Trigonal V2ZrS4Te2 from first principles

V2ZrS4Te2 was derived from Hf2ZrS4Te2 (P-3m1; itself made from HfS2 by substitution) by replacing Hf by V.

Method
The geometry is from r2SCAN+rVV10 (VASP, 500 eV cutoff) under symmetry constraints. Values from rev-vdW-DF2 (VASP) follow a separate relaxation.

Computing times, on virtual CPUs of a shared AMD EPYC server
Method | k-points | One run
r2SCAN+rVV10 (VASP) | 9×9×2 | not given
rev-vdW-DF2 (VASP) | 9×9×2 | not given
PBEsol+DMFT (w2dynamics) | 10×10×2 | 7.9 min on 8 CPUs
One run is the wall time to compute the 9-atom cell from scratch, at fixed geometry with those k-points, plus any analysis of its bands, orbitals and charges, which differs between methods. DMFT's k-points and times are for primitive cells, which can have fewer atoms, and one run covers its bands and all the iterations of its loop.

r2SCAN+rVV10 tends to overstate a metal's moments. The formation energy's elemental references include the S8 molecule. The density of states is a broadened average over interpolated bands, and can be 20% or more from the value at the Fermi level itself. The spins were started parallel, and another order may lie lower.

Properties
Property | r2SCAN+rVV10 | rev-vdW-DF2
Formation energy (eV/atom) | −1.131 | −1.002
Spin moment per atom (μB) | 0.26 | 0.23
Volume per atom (Å³) | 22.55 | 21.58
Density of states at E_F (states/eV per atom) | 0.56 | 0.54

It has no band gap in r2SCAN+rVV10, and the states at the Fermi level are mainly V d. Dynamical mean-field theory (PBEsol+DMFT in w2dynamics; U = 4.9 eV and J = 0.64 eV on V d; a static U of 3 eV on S p and 2 eV on Te p) describes the paramagnet at 600 K. Such results depend on U and J, and some true Mott insulators stay metals. The paramagnet is a metal whose quasiparticles are damped, so its mass enhancement is rough. It has a mass enhancement of 2.2 and unscreened d moments of up to 1.2 μB.

Structure
The crystal is trigonal (P-3m1). Its primitive cell in extended XYZ format, in Å:
9
Lattice="3.5646 0 0 -1.7823 3.087 0 0 0 18.4398" pbc="T T T"
S 0 2.058 1.5
S 1.782 1.029 10.688
S 0 2.058 7.752
S 1.782 1.029 16.94
Zr 0 0 0
Te 1.782 1.029 4.748
Te 0 2.058 13.692
V 0 0 6.614
V 0 0 11.826